Relaxed structures: Ti4AuInN2

In Ti4AuInN2, every Au atom was replaced by As or Ag. Each began in the structure of Ti4AuInN2, and the atoms and the lattice relaxed within its symmetry.

Ti4AuInN2 (P-6m2), relaxed in optB88-vdW (Quantum ESPRESSO):
{"group": "P-6m2", "cell": {"a": 3.073, "c": 13.674}, "sites": [["Au", "1e", "2/3", "1/3", 0], ["In", "1b", 0, 0, 0.5], ["N", "2h", "1/3", "2/3", 0.2441], ["Ti", "2g", 0, 0, 0.1626], ["Ti", "2i", "2/3", "1/3", 0.3253]]}

Ti4AsInN2 (P-6m2), relaxed in PBEsol (our DFT code):
{"group": "P-6m2", "cell": {"a": 3.11, "c": 12.717}, "sites": [["As", "1e", "2/3", "1/3", 0], ["In", "1b", 0, 0, 0.5], ["N", "2h", "1/3", "2/3", 0.2324], ["Ti", "2g", 0, 0, 0.1449], ["Ti", "2i", "2/3", "1/3", 0.314]]}

Ti4AsInN2 (P-6m2), relaxed in optB88-vdW (Quantum ESPRESSO):
{"group": "P-6m2", "cell": {"a": 3.157, "c": 12.776}, "sites": [["As", "1e", "2/3", "1/3", 0], ["In", "1b", 0, 0, 0.5], ["N", "2h", "1/3", "2/3", 0.2327], ["Ti", "2g", 0, 0, 0.1454], ["Ti", "2i", "2/3", "1/3", 0.3141]]}

Ti4AgInN2 (P-6m2), relaxed in PBEsol (our DFT code):
{"group": "P-6m2", "cell": {"a": 3.018, "c": 13.804}, "sites": [["Ag", "1e", "2/3", "1/3", 0], ["In", "1b", 0, 0, 0.5], ["N", "2h", "1/3", "2/3", 0.247], ["Ti", "2g", 0, 0, 0.167], ["Ti", "2i", "2/3", "1/3", 0.3273]]}

Ti4AgInN2 (P-6m2), relaxed in optB88-vdW (Quantum ESPRESSO):
{"group": "P-6m2", "cell": {"a": 3.057, "c": 13.901}, "sites": [["Ag", "1e", "2/3", "1/3", 0], ["In", "1b", 0, 0, 0.5], ["N", "2h", "1/3", "2/3", 0.2473], ["Ti", "2g", 0, 0, 0.1673], ["Ti", "2i", "2/3", "1/3", 0.3277]]}

Ti4AsInN2 (P-6m2), held on the lattice of Ti4AuInN2, relaxed in r2SCAN (our DFT code):
{"group": "P-6m2", "cell": {"a": 3.057, "c": 13.673}, "sites": [["As", "1e", "2/3", "1/3", 0], ["In", "1b", 0, 0, 0.5], ["N", "2h", "1/3", "2/3", 0.2306], ["Ti", "2g", 0, 0, 0.1433], ["Ti", "2i", "2/3", "1/3", 0.3127]]}

Ti4AsInN2 (P-6m2), held on the lattice of Ti4AuInN2, relaxed in PBEsol (our DFT code):
{"group": "P-6m2", "cell": {"a": 3.031, "c": 13.607}, "sites": [["As", "1e", "2/3", "1/3", 0], ["In", "1b", 0, 0, 0.5], ["N", "2h", "1/3", "2/3", 0.2322], ["Ti", "2g", 0, 0, 0.1451], ["Ti", "2i", "2/3", "1/3", 0.3137]]}

Ti4AsInN2 (P-6m2), held on the lattice of Ti4AuInN2, relaxed in optB88-vdW (Quantum ESPRESSO):
{"group": "P-6m2", "cell": {"a": 3.073, "c": 13.674}, "sites": [["As", "1e", "2/3", "1/3", 0], ["In", "1b", 0, 0, 0.5], ["N", "2h", "1/3", "2/3", 0.2319], ["Ti", "2g", 0, 0, 0.1449], ["Ti", "2i", "2/3", "1/3", 0.3135]]}
